Relaxed structures: In2SeS

In In2SeS, every In atom was replaced by Al or Ga. Each began in the structure of In2SeS, and the atoms and the lattice relaxed within its symmetry.

Ga2SeS (Pmn21), relaxed in PBE (GPAW) (doubtful):
{"group": "Pmn2_1", "cell": {"a": 3.811, "b": 5.821, "c": 9.317}, "sites": [["Ga", "2a", 0, 0.6907, 0.8693], ["Ga", "2a", 0, 0.8291, 0.1234], ["S", "2a", 0, 0.9344, 0.6662], ["Se", "2a", 0, 0.5763, 0.3411]]}
